Relaxed structures: GeSiCSn

Biaxial strain was applied to GeSiCSn in the (001) plane. Positive strain is tensile. Indices refer to the conventional cell of the ordered crystal (Cm). The atoms and the rest of the lattice relaxed, so that the only stress is the imposed one.

GeSiCSn (Cm), unstable to distortion according to a learned potential, relaxed in r2SCAN (VASP):
{"group": "Cm", "cell": {"a": 13.495, "b": 3.124, "c": 7.163, "beta": 103.71}, "sites": [["C", "2a", 0.1518, 0.5, 0.6003], ["C", "2a", 0.4717, 0.5, 0.3366], ["Ge", "2a", 0.1974, 0, 0.0369], ["Ge", "2a", 0.3949, 0, 0.7126], ["Si", "2a", 0.0202, 0.5, 0.4679], ["Si", "2a", 0.2105, 0, 0.7042], ["Sn", "2a", 0.0004, 0, 0.0446], ["Sn", "2a", 0.3032, 0.5, 0.3468]]}

GeSiCSn (Cm), unstable to distortion according to a learned potential, relaxed in PBEsol (VASP):
{"group": "Cm", "cell": {"a": 13.264, "b": 3.114, "c": 7.123, "beta": 102.7}, "sites": [["C", "2a", 0.155, 0.5, 0.5894], ["C", "2a", 0.469, 0.5, 0.337], ["Ge", "2a", 0.1985, 0, 0.0353], ["Ge", "2a", 0.3997, 0, 0.7184], ["Si", "2a", 0.0186, 0.5, 0.4685], ["Si", "2a", 0.2125, 0, 0.7016], ["Sn", "2a", 0.2971, 0.5, 0.3529], ["Sn", "2a", 0.4995, 0.5, 0.0467]]}

GeSiCSn (Cm), -0.75% biaxial strain in the (001) plane, relaxed in r2SCAN (VASP):
{"group": "Cm", "cell": {"a": 13.391, "b": 3.1, "c": 7.179, "beta": 103.22}, "sites": [["C", "2a", 0.1525, 0.5, 0.5976], ["C", "2a", 0.4712, 0.5, 0.3365], ["Ge", "2a", 0.1978, 0, 0.036], ["Ge", "2a", 0.3962, 0, 0.7139], ["Si", "2a", 0.0199, 0.5, 0.468], ["Si", "2a", 0.2109, 0, 0.7042], ["Sn", "2a", 0.0002, 0, 0.0455], ["Sn", "2a", 0.3012, 0.5, 0.3483]]}

GeSiCSn (Cm), -0.75% biaxial strain in the (001) plane, relaxed in PBEsol (VASP):
{"group": "Cm", "cell": {"a": 13.177, "b": 3.09, "c": 7.153, "beta": 102.31}, "sites": [["C", "2a", 0.1554, 0.5, 0.5882], ["C", "2a", 0.4688, 0.5, 0.3368], ["Ge", "2a", 0.1991, 0, 0.0347], ["Ge", "2a", 0.4005, 0, 0.7187], ["Si", "2a", 0.0185, 0.5, 0.4682], ["Si", "2a", 0.2127, 0, 0.7023], ["Sn", "2a", 0.2958, 0.5, 0.3538], ["Sn", "2a", 0.4991, 0.5, 0.0473]]}

GeSiCSn (Cm), +0.75% biaxial strain in the (001) plane, relaxed in r2SCAN (VASP):
{"group": "Cm", "cell": {"a": 13.594, "b": 3.147, "c": 7.143, "beta": 104.15}, "sites": [["C", "2a", 0.1513, 0.5, 0.6022], ["C", "2a", 0.472, 0.5, 0.3368], ["Ge", "2a", 0.197, 0, 0.0378], ["Ge", "2a", 0.3938, 0, 0.7113], ["Si", "2a", 0.0204, 0.5, 0.4681], ["Si", "2a", 0.2102, 0, 0.7041], ["Sn", "2a", 0.0006, 0, 0.044], ["Sn", "2a", 0.3048, 0.5, 0.3457]]}

GeSiCSn (Cm), +0.75% biaxial strain in the (001) plane, relaxed in PBEsol (VASP):
{"group": "Cm", "cell": {"a": 13.376, "b": 3.137, "c": 7.094, "beta": 103.16}, "sites": [["C", "2a", 0.1541, 0.5, 0.5918], ["C", "2a", 0.4694, 0.5, 0.3372], ["Ge", "2a", 0.198, 0, 0.036], ["Ge", "2a", 0.3985, 0, 0.7174], ["Si", "2a", 0.0186, 0.5, 0.4689], ["Si", "2a", 0.2122, 0, 0.7008], ["Sn", "2a", 0.0001, 0, 0.0461], ["Sn", "2a", 0.2991, 0.5, 0.3518]]}

GeSiCSn (Cm), +1.5% biaxial strain in the (001) plane, relaxed in r2SCAN (VASP):
{"group": "Cm", "cell": {"a": 13.696, "b": 3.17, "c": 7.125, "beta": 104.62}, "sites": [["C", "2a", 0.1509, 0.5, 0.6039], ["C", "2a", 0.4723, 0.5, 0.337], ["Ge", "2a", 0.1967, 0, 0.0388], ["Ge", "2a", 0.3925, 0, 0.7103], ["Si", "2a", 0.0207, 0.5, 0.468], ["Si", "2a", 0.2098, 0, 0.7041], ["Sn", "2a", 0.0006, 0, 0.0431], ["Sn", "2a", 0.3065, 0.5, 0.3449]]}

GeSiCSn (Cm), +1.5% biaxial strain in the (001) plane, relaxed in PBEsol (VASP):
{"group": "Cm", "cell": {"a": 13.476, "b": 3.16, "c": 7.07, "beta": 103.6}, "sites": [["C", "2a", 0.1533, 0.5, 0.5943], ["C", "2a", 0.4698, 0.5, 0.3373], ["Ge", "2a", 0.1976, 0, 0.0367], ["Ge", "2a", 0.3974, 0, 0.7164], ["Si", "2a", 0.0187, 0.5, 0.4692], ["Si", "2a", 0.2119, 0, 0.7003], ["Sn", "2a", 0.0005, 0, 0.0453], ["Sn", "2a", 0.3009, 0.5, 0.3505]]}

GeSiCSn (Cm), +1.5% biaxial strain in the (001) plane, other dimensions held, relaxed in r2SCAN (VASP):
{"group": "Cm", "cell": {"a": 13.695, "b": 3.171, "c": 7.168, "beta": 103.89}, "sites": [["C", "2a", 0.1497, 0.5, 0.6056], ["C", "2a", 0.4736, 0.5, 0.3369], ["Ge", "2a", 0.1975, 0, 0.0395], ["Ge", "2a", 0.3915, 0, 0.709], ["Si", "2a", 0.0211, 0.5, 0.4669], ["Si", "2a", 0.2085, 0, 0.7043], ["Sn", "2a", 0.0009, 0, 0.0428], ["Sn", "2a", 0.3073, 0.5, 0.345]]}

GeSiCSn (Cm), +1.5% biaxial strain in the (001) plane, other dimensions held, relaxed in PBEsol (VASP):
{"group": "Cm", "cell": {"a": 13.476, "b": 3.16, "c": 7.129, "beta": 102.93}, "sites": [["C", "2a", 0.152, 0.5, 0.597], ["C", "2a", 0.4712, 0.5, 0.337], ["Ge", "2a", 0.1985, 0, 0.0374], ["Ge", "2a", 0.3964, 0, 0.7148], ["Si", "2a", 0.0191, 0.5, 0.4676], ["Si", "2a", 0.2105, 0, 0.7008], ["Sn", "2a", 0.0005, 0, 0.0447], ["Sn", "2a", 0.3018, 0.5, 0.3507]]}
